Relaxed structures: Sc6GeAs2Te3

One point defect at a time was put into Sc6GeAs2Te3: Sc vacancy (next to 3 As and 3 Te); Ge-on-Sc antisite (next to 3 As and 3 Te); As-on-Te antisite (site 2 of 2). The perfect cell has 36 atoms. Its lattice was held, and the atoms relaxed.

Sc6GeAs2Te3 (P-1), relaxed in r2SCAN:
{"group": "P-1", "cell": {"a": 3.992, "b": 8.117, "c": 9.047, "alpha": 75.8, "beta": 77.25, "gamma": 90.0}, "sites": [["As", "2i", 0.3332, 0.666, 0.3336], ["Ge", "1a", 0, 0, 0], ["Sc", "2i", 0.1575, 0.101, 0.6848], ["Sc", "2i", 0.1745, 0.5643, 0.6513], ["Sc", "2i", 0.4934, 0.7709, 0.0129], ["Te", "1c", 0, 0.5, 0], ["Te", "2i", 0.3323, 0.1671, 0.3353]]}

Sc6GeAs2Te3 (P-1), relaxed in PBEsol:
{"group": "P-1", "cell": {"a": 3.939, "b": 8.017, "c": 8.932, "alpha": 104.24, "beta": 102.74, "gamma": 90.0}, "sites": [["As", "2i", 0.3334, 0.6662, 0.6668], ["Ge", "1a", 0, 0, 0], ["Sc", "2i", 0.1585, 0.1009, 0.3167], ["Sc", "2i", 0.1741, 0.5649, 0.3486], ["Sc", "2i", 0.4938, 0.7692, 0.9873], ["Te", "1c", 0, 0.5, 0], ["Te", "2i", 0.3325, 0.1669, 0.665]]}

A neutral Sc vacancy (next to 3 As and 3 Te) in Sc6GeAs2Te3 (P-1), 36-atom cell, relaxed in r2SCAN:
35
Lattice="-2.0478 -3.9924 7.8544 -6.7765 -1.9962 -7.8611 8.8243 -5.9886 0.0067" pbc="T T T"
Ge 2.047 -7.978 -7.845
Te -1.238 -5.984 -6.537
As -4.512 -4.026 -5.269
Sc -1.972 -3.955 -4.43
Te 1.013 -7.987 -3.91
Te 1.013 -3.988 -3.932
Sc -4.873 -5.942 -3.442
As -2.269 -5.98 -2.624
As -2.235 -1.996 -2.603
Sc 0.388 -9.966 -1.814
Sc 0.381 -6.004 -1.82
Sc 0.371 -1.996 -1.796
Te 3.296 -6.006 -1.324
Te -5.537 -4.002 -1.308
Sc -2.592 -7.987 -0.785
Sc 6.224 -6.019 -0.789
Sc -2.604 -3.959 -0.806
Ge -0.012 -7.986 0.005
Ge -0.009 -3.999 -0.001
Sc 2.603 -7.982 0.742
Sc 2.602 -4.026 0.748
Sc -6.24 -5.956 0.814
Te 5.539 -7.995 1.337
Te -3.302 -5.984 1.315
Sc -0.338 -9.991 1.838
Sc -0.358 -5.989 1.804
Sc -0.325 -1.986 1.831
As 2.257 -9.942 2.612
As 2.268 -5.994 2.634
Sc 4.898 -5.988 3.428
Sc -4.017 -4.03 3.436
Te -1.035 -3.994 3.919
Sc 1.903 -8.021 4.433
As 4.511 -7.993 5.242
Te 1.261 -5.977 6.53

A neutral Sc vacancy (next to 3 As and 3 Te) in Sc6GeAs2Te3 (P-1), 36-atom cell, relaxed in PBEsol:
35
Lattice="-2.025 -3.9393 7.757 -6.6875 -1.9696 -7.7601 8.7125 -5.9089 0.0031" pbc="T T T"
Te -1.218 -5.904 -6.455
As -4.461 -3.943 -5.182
Sc -1.934 -3.908 -4.381
Te 1.038 -7.881 -3.856
Te 0.999 -3.934 -3.884
Sc -4.809 -5.87 -3.394
As -2.232 -5.901 -2.589
As -2.25 -1.97 -2.578
Sc 0.387 -9.836 -1.807
Sc 0.383 -5.922 -1.81
Sc 0.356 -1.969 -1.795
Te 3.255 -5.946 -1.317
Te -5.462 -3.924 -1.313
Sc -2.572 -7.879 -0.774
Sc 6.131 -5.934 -0.778
Sc -2.582 -3.912 -0.79
Ge -0.002 -11.811 0.004
Ge -0.009 -7.881 0.005
Ge -0.006 -3.944 -0.002
Sc 2.583 -7.887 0.747
Sc 2.583 -3.965 0.741
Sc -6.145 -5.874 0.793
Te 5.471 -7.889 1.32
Te -3.255 -5.903 1.296
Sc -0.345 -9.857 1.824
Sc -0.355 -5.909 1.796
Sc -0.332 -1.961 1.815
As 2.216 -9.842 2.607
As 2.243 -5.915 2.597
Sc 4.843 -5.909 3.381
Sc -3.96 -3.972 3.388
Te -1.025 -3.941 3.869
Sc 1.875 -7.908 4.386
As 4.456 -7.885 5.177
Te 1.232 -5.894 6.449

A neutral Ge-on-Sc antisite (next to 3 As and 3 Te) in Sc6GeAs2Te3 (P-1), 36-atom cell, relaxed in r2SCAN:
36
Lattice="-2.0478 -3.9924 7.8544 -6.7765 -1.9962 -7.8611 8.8243 -5.9886 0.0067" pbc="T T T"
Te -1.263 -5.982 -6.536
As -4.523 -4.01 -5.237
Sc -1.913 -4.008 -4.428
Te 0.994 -7.985 -3.915
Te 1.02 -3.988 -3.922
Ge -4.671 -2.003 -3.601
Sc -4.863 -6.009 -3.41
As -2.269 -5.987 -2.614
As -2.265 -1.994 -2.606
Sc 0.362 -9.964 -1.802
Sc 0.358 -6.002 -1.807
Sc 0.389 -1.997 -1.788
Te 3.284 -5.989 -1.307
Te -5.544 -3.998 -1.303
Sc -2.582 -7.985 -0.789
Sc 6.237 -5.97 -0.765
Sc -2.589 -4.01 -0.769
Ge -0.01 -7.987 0.013
Ge 8.817 -5.989 0.011
Ge -0.007 -3.989 0.002
Sc 2.582 -7.957 0.741
Sc -6.248 -5.973 0.772
Sc 2.586 -4.033 0.76
Te 5.515 -7.986 1.32
Te -3.31 -5.992 1.331
Sc -0.381 -9.98 1.806
Sc -0.357 -5.991 1.803
Sc -0.379 -1.997 1.805
As 2.252 -9.963 2.631
As 2.258 -5.991 2.626
Sc 4.862 -5.989 3.434
Sc -3.961 -3.972 3.427
Te -1.027 -3.995 3.931
Sc 1.912 -7.964 4.451
As 4.509 -7.985 5.245
Te 1.252 -5.987 6.561

A neutral Ge-on-Sc antisite (next to 3 As and 3 Te) in Sc6GeAs2Te3 (P-1), 36-atom cell, relaxed in PBEsol:
36
Lattice="-2.025 -3.9393 7.757 -6.6875 -1.9696 -7.7601 8.7125 -5.9089 0.0031" pbc="T T T"
Te -1.243 -5.901 -6.454
As -4.47 -3.96 -5.174
Sc -1.887 -3.954 -4.373
Te 1.009 -7.88 -3.864
Te 1.009 -3.934 -3.874
Ge 4.07 -7.889 -3.523
Sc -4.802 -5.936 -3.364
As -2.235 -5.91 -2.579
As -2.237 -1.968 -2.564
Sc 0.361 -9.834 -1.791
Sc 0.358 -5.919 -1.8
Sc 0.387 -1.97 -1.78
Te 3.248 -5.927 -1.312
Te -5.469 -3.929 -1.303
Sc -2.564 -7.878 -0.776
Sc 6.148 -5.886 -0.752
Sc -2.566 -3.963 -0.753
Ge -0.01 -7.878 0.01
Ge 8.708 -5.909 0.008
Ge -0.003 -3.938 0
Sc 2.561 -7.854 0.736
Sc 2.568 -3.98 0.747
Sc -6.155 -5.892 0.766
Te 5.446 -7.879 1.3
Te -3.267 -5.913 1.318
Sc -0.385 -9.843 1.792
Sc -0.358 -5.911 1.795
Sc -0.383 -1.975 1.789
As 2.214 -9.828 2.598
As 2.229 -5.912 2.586
Sc 4.803 -5.91 3.382
Sc -3.912 -3.918 3.384
Te -1.016 -3.942 3.882
Sc 1.884 -7.85 4.401
As 4.453 -7.876 5.18
Te 1.23 -5.905 6.483

A neutral As-on-Te antisite (site 2 of 2) in Sc6GeAs2Te3 (P-1), 36-atom cell, relaxed in r2SCAN:
36
Lattice="-2.0478 -3.9924 7.8544 -6.7765 -1.9962 -7.8611 8.8243 -5.9886 0.0067" pbc="T T T"
Te -1.254 -6.002 -6.555
As -4.505 -3.993 -5.247
Sc -1.87 -3.877 -4.562
Te 1.019 -7.979 -3.924
Te 1.03 -4.006 -3.919
Sc 3.986 -7.993 -3.428
Sc -4.846 -5.979 -3.428
As -2.26 -5.954 -2.65
As -2.259 -2.028 -2.606
Sc 0.338 -9.969 -1.796
Sc 0.337 -5.983 -1.788
Sc 0.347 -2.009 -1.797
Te 3.31 -5.993 -1.312
Te -5.532 -3.98 -1.326
Sc 6.287 -5.993 -0.801
Sc -2.631 -7.861 -0.679
Sc -2.633 -4.101 -0.675
Ge -0.017 -7.98 0.011
Ge -8.771 -5.989 -0.002
Ge -0.016 -3.994 0.012
Sc 2.561 -7.971 0.794
Sc -6.07 -5.991 0.802
Sc 2.562 -4.002 0.795
Te 5.52 -7.971 1.324
As -3.304 -5.989 1.311
Sc -0.348 -9.993 1.797
Sc -0.531 -5.986 1.796
Sc -0.348 -1.987 1.8
As 2.274 -9.983 2.617
As 2.217 -5.988 2.624
Sc -3.917 -4.124 3.297
Sc 4.835 -5.983 3.445
Te -1.019 -3.984 3.941
Sc 1.94 -7.993 4.433
As 4.518 -7.987 5.232
Te 1.247 -5.998 6.531

A neutral As-on-Te antisite (site 2 of 2) in Sc6GeAs2Te3 (P-1), 36-atom cell, relaxed in PBEsol:
36
Lattice="-2.025 -3.9393 7.757 -6.6875 -1.9696 -7.7601 8.7125 -5.9089 0.0031" pbc="T T T"
Te -1.233 -5.923 -6.479
As -4.449 -3.939 -5.183
Sc -1.844 -3.834 -4.506
Te 1.004 -7.872 -3.877
Te 1.019 -3.955 -3.869
Sc 3.932 -7.886 -3.384
Sc -4.786 -5.897 -3.379
As -2.225 -5.868 -2.619
As -2.23 -2.009 -2.565
Sc 0.343 -9.834 -1.785
Sc 0.344 -5.904 -1.779
Sc 0.35 -1.984 -1.789
Te 3.271 -5.915 -1.295
Te -5.466 -3.925 -1.307
Sc 6.201 -5.918 -0.788
Sc -2.608 -7.76 -0.683
Sc -2.613 -4.04 -0.666
Ge -0.017 -7.873 0.011
Ge -8.652 -5.911 0.004
Ge -0.015 -3.942 0.012
Sc 2.543 -7.867 0.782
Sc -5.981 -5.911 0.791
Sc 2.544 -3.946 0.78
Te 5.451 -7.864 1.309
As -3.258 -5.909 1.296
Sc -0.351 -9.858 1.789
Sc -0.525 -5.906 1.789
Sc -0.351 -1.963 1.793
As 2.242 -9.852 2.581
As 2.175 -5.907 2.585
Sc -3.87 -4.063 3.269
Sc 4.767 -5.899 3.391
Te -1.007 -3.929 3.896
Sc 1.908 -7.888 4.379
As 4.461 -7.88 5.167
Te 1.225 -5.919 6.446
